Monoclinic InAl4As3Sb2 from first principles

The starting structure is that of AlAs (F-43m), with 2/5 of the As replaced by Sb and 1/5 of the Al replaced by In in one ordered arrangement.

How was it computed?
VASP relaxed the cell in HSE06, with PBE PAW potentials (Al, As, In_d, Sb_GW), a 450 eV cutoff, Gaussian smearing of 0.02 eV, 25% exact exchange screened at 0.2 1/Å, Pulay mixing, and energies, forces and stresses corrected to twice the k-points along each axis by r2SCAN's change. A copy was also relaxed with r2SCAN (VASP) and the machine-learned potential PET-OMat-S.

Computing times, on virtual CPUs of a shared Intel Xeon server
Method | k-points | One run
HSE06 (VASP) | 3×3×2 | 6.2 min on 8 CPUs
r2SCAN (VASP) | 5×5×4 | 4.5 min on 2 CPUs
MVS (VASP) | 5×5×4 | 6.9 min on 1 CPU
HSEsol (VASP) | 3×3×2 | 3.6 min on 6 CPUs
PET-OMat-S | n/a | under 1 s on 1 CPU
One run is the wall time to compute the 10-atom cell from scratch, at fixed geometry with those k-points, plus any analysis of its bands, orbitals and charges, which differs between methods. Semilocal runs correct the energies, forces and stresses of HSE06 (VASP) for a coarse k-mesh, and a single run's time leaves them out.

Spin-orbit coupling is left out of the properties listed below, though the crystal holds Sb. The HSE06 k-mesh is coarse, which can put its gap about 0.05 eV off.

What does the calculation predict?
Property | HSE06 | r2SCAN | PET-OMat-S
Band gap (eV) | 1.82 | 1.52 | n/a
Formation energy (eV/atom) | −0.441 | −0.433 | −0.298
Volume per atom (Å³) | 26.22 | 26.30 | 27.05
Bulk modulus (GPa) | n/a | n/a | 56

In HSE06 the valence edge is mainly Sb p and As p.

What is known of its stability?
At 0 K, PBEsol in the program VASP finds no imaginary vibration at the zone centre.

Where are the atoms?
The crystal is monoclinic, C2 (No. 5), with a = 13.225 Å, b = 5.944 Å, c = 9.386 Å, β = 134.7°. Its sites are Al 4c (0.1084, 0.114, 0.415), 4c (0.3081, 0.100, 0.224); As 4c (0.2130, 0.337, 0.323), 2b (0, 0.350, 1/2); In 2a (0, 0.567, 0); Sb 4c (0.3979, 0.365, 0.105).